Relaxed structures: In4NP2Sb

The N and P atoms of In4NP2Sb were arranged in different patterns on the sites that they share. All patterns used one cell of 16 atoms with 6 of these sites, and the atoms and the lattice relaxed.

In4NP2Sb (P3m1), P3m1 order with 40% unlike pairs, relaxed in r2SCAN (VASP):
{"group": "P3m1", "cell": {"a": 4.106, "c": 13.753}, "sites": [["In", "1a", 0, 0, 0.0303], ["In", "1a", 0, 0, 0.4733], ["In", "1b", "1/3", "2/3", 0.2226], ["In", "1b", "1/3", "2/3", 0.7796], ["N", "1a", 0, 0, 0.1876], ["P", "1b", "1/3", "2/3", 0.4114], ["P", "1b", "1/3", "2/3", 0.9625], ["Sb", "1a", 0, 0, 0.6807]]}

In4NP2Sb (P3m1), P3m1 order with 40% unlike pairs, relaxed in PBEsol (VASP):
{"group": "P3m1", "cell": {"a": 4.08, "c": 13.712}, "sites": [["In", "1a", 0, 0, 0.5267], ["In", "1a", 0, 0, 0.9693], ["In", "1b", "1/3", "2/3", 0.2199], ["In", "1b", "1/3", "2/3", 0.7779], ["N", "1a", 0, 0, 0.8119], ["P", "1b", "1/3", "2/3", 0.0373], ["P", "1b", "1/3", "2/3", 0.5891], ["Sb", "1a", 0, 0, 0.3199]]}

In4NP2Sb (P3m1), P3m1 order with 30% unlike pairs, relaxed in r2SCAN (VASP):
{"group": "P3m1", "cell": {"a": 4.107, "c": 27.501}, "sites": [["In", "1b", "1/3", "2/3", 0.0184], ["In", "1b", "1/3", "2/3", 0.2402], ["In", "1b", "1/3", "2/3", 0.4897], ["In", "1b", "1/3", "2/3", 0.7407], ["In", "1c", "2/3", "1/3", 0.1148], ["In", "1c", "2/3", "1/3", 0.3939], ["In", "1c", "2/3", "1/3", 0.615], ["In", "1c", "2/3", "1/3", 0.8931], ["N", "1b", "1/3", "2/3", 0.0969], ["N", "1c", "2/3", "1/3", 0.472], ["P", "1b", "1/3", "2/3", 0.5837], ["P", "1c", "2/3", "1/3", 0.209], ["P", "1c", "2/3", "1/3", 0.709], ["P", "1c", "2/3", "1/3", 0.9844], ["Sb", "1b", "1/3", "2/3", 0.3436], ["Sb", "1b", "1/3", "2/3", 0.8438]]}

In4NP2Sb (P3m1), P3m1 order with 30% unlike pairs, relaxed in PBEsol (VASP):
{"group": "P3m1", "cell": {"a": 4.079, "c": 27.455}, "sites": [["In", "1b", "1/3", "2/3", 0.0187], ["In", "1b", "1/3", "2/3", 0.24], ["In", "1b", "1/3", "2/3", 0.4895], ["In", "1b", "1/3", "2/3", 0.7406], ["In", "1c", "2/3", "1/3", 0.1145], ["In", "1c", "2/3", "1/3", 0.3946], ["In", "1c", "2/3", "1/3", 0.615], ["In", "1c", "2/3", "1/3", 0.8935], ["N", "1b", "1/3", "2/3", 0.0971], ["N", "1c", "2/3", "1/3", 0.4724], ["P", "1b", "1/3", "2/3", 0.5835], ["P", "1c", "2/3", "1/3", 0.2086], ["P", "1c", "2/3", "1/3", 0.7088], ["P", "1c", "2/3", "1/3", 0.9845], ["Sb", "1b", "1/3", "2/3", 0.3432], ["Sb", "1b", "1/3", "2/3", 0.8435]]}

In4NP2Sb (P3m1), P3m1 order with 20% unlike pairs, relaxed in r2SCAN (VASP):
{"group": "P3m1", "cell": {"a": 4.099, "c": 13.795}, "sites": [["In", "1a", 0, 0, 0.2336], ["In", "1a", 0, 0, 0.7332], ["In", "1c", "2/3", "1/3", 0.542], ["In", "1c", "2/3", "1/3", 0.9847], ["N", "1a", 0, 0, 0.5755], ["P", "1a", 0, 0, 0.0505], ["P", "1c", "2/3", "1/3", 0.8], ["Sb", "1c", "2/3", "1/3", 0.3325]]}

In4NP2Sb (P3m1), P3m1 order with 20% unlike pairs, relaxed in PBEsol (VASP):
{"group": "P3m1", "cell": {"a": 4.072, "c": 13.764}, "sites": [["In", "1b", "1/3", "2/3", 0.5431], ["In", "1b", "1/3", "2/3", 0.9842], ["In", "1c", "2/3", "1/3", 0.233], ["In", "1c", "2/3", "1/3", 0.7328], ["N", "1c", "2/3", "1/3", 0.5752], ["P", "1b", "1/3", "2/3", 0.7999], ["P", "1c", "2/3", "1/3", 0.0503], ["Sb", "1b", "1/3", "2/3", 0.3335]]}

In4NP2Sb (P3m1), P3m1 order with 10% unlike pairs, relaxed in r2SCAN (VASP):
{"group": "P3m1", "cell": {"a": 4.13, "c": 27.123}, "sites": [["In", "1b", "1/3", "2/3", 0.0047], ["In", "1b", "1/3", "2/3", 0.2225], ["In", "1b", "1/3", "2/3", 0.5029], ["In", "1b", "1/3", "2/3", 0.7567], ["In", "1c", "2/3", "1/3", 0.0963], ["In", "1c", "2/3", "1/3", 0.377], ["In", "1c", "2/3", "1/3", 0.6297], ["In", "1c", "2/3", "1/3", 0.9108], ["N", "1b", "1/3", "2/3", 0.083], ["N", "1c", "2/3", "1/3", 0.9906], ["P", "1b", "1/3", "2/3", 0.5973], ["P", "1c", "2/3", "1/3", 0.1926], ["P", "1c", "2/3", "1/3", 0.4705], ["P", "1c", "2/3", "1/3", 0.7242], ["Sb", "1b", "1/3", "2/3", 0.3283], ["Sb", "1b", "1/3", "2/3", 0.8608]]}

In4NP2Sb (P3m1), P3m1 order with 10% unlike pairs, relaxed in PBEsol (VASP):
{"group": "P3m1", "cell": {"a": 4.1, "c": 27.1}, "sites": [["In", "1b", "1/3", "2/3", 0.0046], ["In", "1b", "1/3", "2/3", 0.2222], ["In", "1b", "1/3", "2/3", 0.5032], ["In", "1b", "1/3", "2/3", 0.7567], ["In", "1c", "2/3", "1/3", 0.0959], ["In", "1c", "2/3", "1/3", 0.3775], ["In", "1c", "2/3", "1/3", 0.6298], ["In", "1c", "2/3", "1/3", 0.9118], ["N", "1b", "1/3", "2/3", 0.0831], ["N", "1c", "2/3", "1/3", 0.9912], ["P", "1b", "1/3", "2/3", 0.5971], ["P", "1c", "2/3", "1/3", 0.1922], ["P", "1c", "2/3", "1/3", 0.4705], ["P", "1c", "2/3", "1/3", 0.7239], ["Sb", "1b", "1/3", "2/3", 0.3278], ["Sb", "1b", "1/3", "2/3", 0.8604]]}
